Relaxed structures: HfAgZn

Films of HfAgZn were cut with (100) or (110) faces. Each has the bulk's composition, and bare surfaces. The in-plane lattice was held at the bulk's, and all atoms relaxed.

The (100) surface of HfAgZn (I4mm), 7.6 Å film, relaxed in r2SCAN (VASP):
15
Lattice="10.9117 0 0 0 3.0983 0 0 0 19.1049" pbc="T T F"
Ag 1.938 1.549 6.293
Zn 9.155 1.549 6.633
Hf 5.488 1.549 6.672
Zn 3.502 0 7.8
Hf 0.129 0 7.97
Ag 7.495 0 8.052
Ag 2.108 1.549 9.552
Hf 5.271 1.549 9.552
Zn 9.233 1.549 9.552
Hf 0.129 0 11.135
Ag 7.495 0 11.053
Zn 3.502 0 11.305
Hf 5.488 1.549 12.433
Zn 9.155 1.549 12.471
Ag 1.938 1.549 12.811

The (100) surface of HfAgZn (I4mm), 7.6 Å film, relaxed in PBEsol (VASP):
15
Lattice="10.9674 0 0 0 3.0519 0 0 0 19.1049" pbc="T T F"
Ag 2.007 1.526 6.34
Hf 5.489 1.526 6.702
Zn 9.176 1.526 6.669
Zn 3.52 0 7.871
Hf 0.145 0 7.966
Ag 7.515 0 8.074
Ag 2.093 1.526 9.552
Hf 5.323 1.526 9.552
Zn 9.279 1.526 9.552
Ag 7.515 0 11.031
Hf 0.145 0 11.139
Zn 3.52 0 11.234
Hf 5.489 1.526 12.403
Zn 9.176 1.526 12.436
Ag 2.007 1.526 12.765

The (110) surface of HfAgZn (I4mm), 10.8 Å film, relaxed in r2SCAN (VASP):
15
Lattice="4.3816 0 0 -2.1908 5.4559 0 0 0 21.6336" pbc="T T F"
Zn 2.191 3.626 6.446
Hf 2.191 0.086 6.515
Ag 0 2.046 6.499
Hf 2.191 5.391 8.595
Ag 2.191 2.02 8.655
Zn 0 3.627 8.664
Hf 2.191 0.036 10.817
Ag 0 2.009 10.817
Zn 2.191 3.653 10.817
Ag 2.191 2.02 12.979
Zn 0 3.627 12.97
Hf 2.191 5.391 13.039
Hf 2.191 0.086 15.119
Ag 0 2.046 15.135
Zn 2.191 3.626 15.187

The (110) surface of HfAgZn (I4mm), 10.8 Å film, relaxed in PBEsol (VASP):
15
Lattice="4.316 0 0 -2.158 5.4837 0 0 0 21.6336" pbc="T T F"
Zn 2.158 3.647 6.501
Hf 2.158 0.094 6.565
Ag 0 2.055 6.565
Hf 2.158 5.422 8.623
Ag 2.158 2.026 8.681
Zn 0 3.644 8.693
Hf 2.158 0.04 10.817
Ag 0 2.014 10.817
Zn 2.158 3.663 10.817
Zn 0 3.644 12.941
Ag 2.158 2.026 12.952
Hf 2.158 5.422 13.011
Hf 2.158 0.094 15.069
Ag 0 2.055 15.068
Zn 2.158 3.647 15.133
